Relaxed structures: W3Mo4

In W3Mo4, every W atom was replaced by Ti or Ru. Each began in the structure of W3Mo4, and the atoms and the lattice relaxed within its symmetry.

W3Mo4 (I4/mmm), relaxed in r2SCAN (our DFT code):
{"group": "I4/mmm", "cell": {"a": 3.158, "c": 22.105}, "sites": [["Mo", "4e", 0, 0, 0.1426], ["Mo", "4e", 0, 0, 0.4286], ["W", "2a", 0, 0, 0], ["W", "4e", 0, 0, 0.2859]]}

W3Mo4 (I4/mmm), relaxed in PBEsol (our DFT code):
{"group": "I4/mmm", "cell": {"a": 3.14, "c": 21.983}, "sites": [["Mo", "4e", 0, 0, 0.1426], ["Mo", "4e", 0, 0, 0.4286], ["W", "2a", 0, 0, 0], ["W", "4e", 0, 0, 0.2859]]}

W3Mo4 (I4/mmm), relaxed in optPBE-vdW (VASP):
{"group": "I4/mmm", "cell": {"a": 3.179, "c": 22.254}, "sites": [["Mo", "4e", 0, 0, 0.1426], ["Mo", "4e", 0, 0, 0.4286], ["W", "2a", 0, 0, 0], ["W", "4e", 0, 0, 0.2859]]}

W3Mo4 (I4/mmm), relaxed in r2SCAN+D3(BJ)-ATM+SOC (our DFT code):
{"group": "I4/mmm", "cell": {"a": 3.152, "c": 22.061}, "sites": [["Mo", "4e", 0, 0, 0.1426], ["Mo", "4e", 0, 0, 0.4286], ["W", "2a", 0, 0, 0], ["W", "4e", 0, 0, 0.2859]]}

W3Mo4 (I4/mmm), relaxed in HSEsol (our DFT code):
{"group": "I4/mmm", "cell": {"a": 3.126, "c": 21.928}, "sites": [["Mo", "4e", 0, 0, 0.1424], ["Mo", "4e", 0, 0, 0.4284], ["W", "2a", 0, 0, 0], ["W", "4e", 0, 0, 0.2861]]}

W3Mo4 (I4/mmm), relaxed in HSE06 (our DFT code):
{"group": "I4/mmm", "cell": {"a": 3.144, "c": 22.058}, "sites": [["Mo", "4e", 0, 0, 0.1424], ["Mo", "4e", 0, 0, 0.4284], ["W", "2a", 0, 0, 0], ["W", "4e", 0, 0, 0.2861]]}

Ti3Mo4 (I4/mmm), relaxed in PBEsol (our DFT code):
{"group": "I4/mmm", "cell": {"a": 3.118, "c": 22.388}, "sites": [["Mo", "4e", 0, 0, 0.1396], ["Mo", "4e", 0, 0, 0.4271], ["Ti", "2a", 0, 0, 0], ["Ti", "4e", 0, 0, 0.2906]]}

Ti3Mo4 (I4/mmm), relaxed in optPBE-vdW (VASP):
{"group": "I4/mmm", "cell": {"a": 3.158, "c": 22.678}, "sites": [["Mo", "4e", 0, 0, 0.1397], ["Mo", "4e", 0, 0, 0.427], ["Ti", "2a", 0, 0, 0], ["Ti", "4e", 0, 0, 0.2905]]}

Ti3Mo4 (I4/mmm), relaxed in r2SCAN+D3(BJ)-ATM+SOC (our DFT code):
{"group": "I4/mmm", "cell": {"a": 3.134, "c": 22.567}, "sites": [["Mo", "4e", 0, 0, 0.1391], ["Mo", "4e", 0, 0, 0.4268], ["Ti", "2a", 0, 0, 0], ["Ti", "4e", 0, 0, 0.291]]}

Ti3Mo4 (I4/mmm), relaxed in HSEsol (our DFT code):
{"group": "I4/mmm", "cell": {"a": 3.101, "c": 22.553}, "sites": [["Mo", "4e", 0, 0, 0.1386], ["Mo", "4e", 0, 0, 0.4266], ["Ti", "2a", 0, 0, 0], ["Ti", "4e", 0, 0, 0.2921]]}

Ti3Mo4 (I4/mmm), relaxed in HSE06 (our DFT code):
{"group": "I4/mmm", "cell": {"a": 3.123, "c": 22.761}, "sites": [["Mo", "4e", 0, 0, 0.1383], ["Mo", "4e", 0, 0, 0.4265], ["Ti", "2a", 0, 0, 0], ["Ti", "4e", 0, 0, 0.2925]]}

Ru3Mo4 (I4/mmm), unstable to distortion according to a learned potential, relaxed in PBEsol (our DFT code):
{"group": "I4/mmm", "cell": {"a": 3.151, "c": 20.769}, "sites": [["Mo", "4e", 0, 0, 0.1478], ["Mo", "4e", 0, 0, 0.4259], ["Ru", "2a", 0, 0, 0], ["Ru", "4e", 0, 0, 0.291]]}

Ru3Mo4 (I4/mmm), unstable to distortion according to a learned potential, relaxed in optPBE-vdW (VASP):
{"group": "I4/mmm", "cell": {"a": 3.189, "c": 21.137}, "sites": [["Mo", "4e", 0, 0, 0.1476], ["Mo", "4e", 0, 0, 0.426], ["Ru", "2a", 0, 0, 0], ["Ru", "4e", 0, 0, 0.2918]]}

Ru3Mo4 (I4/mmm), unstable to distortion according to a learned potential, relaxed in r2SCAN+D3(BJ)-ATM+SOC (our DFT code):
{"group": "I4/mmm", "cell": {"a": 3.143, "c": 21.135}, "sites": [["Mo", "4e", 0, 0, 0.1474], ["Mo", "4e", 0, 0, 0.426], ["Ru", "2a", 0, 0, 0], ["Ru", "4e", 0, 0, 0.2919]]}

Ru3Mo4 (I4/mmm), unstable to distortion according to a learned potential, relaxed in HSEsol (our DFT code):
{"group": "I4/mmm", "cell": {"a": 3.1, "c": 21.17}, "sites": [["Mo", "4e", 0, 0, 0.1482], ["Mo", "4e", 0, 0, 0.4261], ["Ru", "2a", 0, 0, 0], ["Ru", "4e", 0, 0, 0.2934]]}

Ru3Mo4 (I4/mmm), unstable to distortion according to a learned potential, relaxed in HSE06 (our DFT code):
{"group": "I4/mmm", "cell": {"a": 3.116, "c": 21.36}, "sites": [["Mo", "4e", 0, 0, 0.1479], ["Mo", "4e", 0, 0, 0.4262], ["Ru", "2a", 0, 0, 0], ["Ru", "4e", 0, 0, 0.2938]]}

Ru3Mo4 (I4/mmm), held on the lattice of W3Mo4, relaxed in r2SCAN (our DFT code):
{"group": "I4/mmm", "cell": {"a": 3.158, "c": 22.105}, "sites": [["Mo", "4e", 0, 0, 0.1471], ["Mo", "4e", 0, 0, 0.4266], ["Ru", "2a", 0, 0, 0], ["Ru", "4e", 0, 0, 0.2949]]}

Ru3Mo4 (I4/mmm), held on the lattice of W3Mo4, relaxed in PBEsol (our DFT code):
{"group": "I4/mmm", "cell": {"a": 3.14, "c": 21.983}, "sites": [["Mo", "4e", 0, 0, 0.1474], ["Mo", "4e", 0, 0, 0.4266], ["Ru", "2a", 0, 0, 0], ["Ru", "4e", 0, 0, 0.2943]]}

Ru3Mo4 (I4/mmm), held on the lattice of W3Mo4, relaxed in optPBE-vdW (VASP):
{"group": "I4/mmm", "cell": {"a": 3.179, "c": 22.254}, "sites": [["Mo", "4e", 0, 0, 0.147], ["Mo", "4e", 0, 0, 0.4265], ["Ru", "2a", 0, 0, 0], ["Ru", "4e", 0, 0, 0.2947]]}

Ru3Mo4 (I4/mmm), held on the lattice of W3Mo4, relaxed in r2SCAN+D3(BJ)-ATM+SOC (our DFT code):
{"group": "I4/mmm", "cell": {"a": 3.152, "c": 22.061}, "sites": [["Mo", "4e", 0, 0, 0.147], ["Mo", "4e", 0, 0, 0.4266], ["Ru", "2a", 0, 0, 0], ["Ru", "4e", 0, 0, 0.2946]]}

Ru3Mo4 (I4/mmm), held on the lattice of W3Mo4, relaxed in HSEsol (our DFT code):
{"group": "I4/mmm", "cell": {"a": 3.127, "c": 21.924}, "sites": [["Mo", "4e", 0, 0, 0.1475], ["Mo", "4e", 0, 0, 0.4266], ["Ru", "2a", 0, 0, 0], ["Ru", "4e", 0, 0, 0.2957]]}

Ru3Mo4 (I4/mmm), held on the lattice of W3Mo4, relaxed in HSE06 (our DFT code):
{"group": "I4/mmm", "cell": {"a": 3.144, "c": 22.056}, "sites": [["Mo", "4e", 0, 0, 0.1472], ["Mo", "4e", 0, 0, 0.4266], ["Ru", "2a", 0, 0, 0], ["Ru", "4e", 0, 0, 0.296]]}
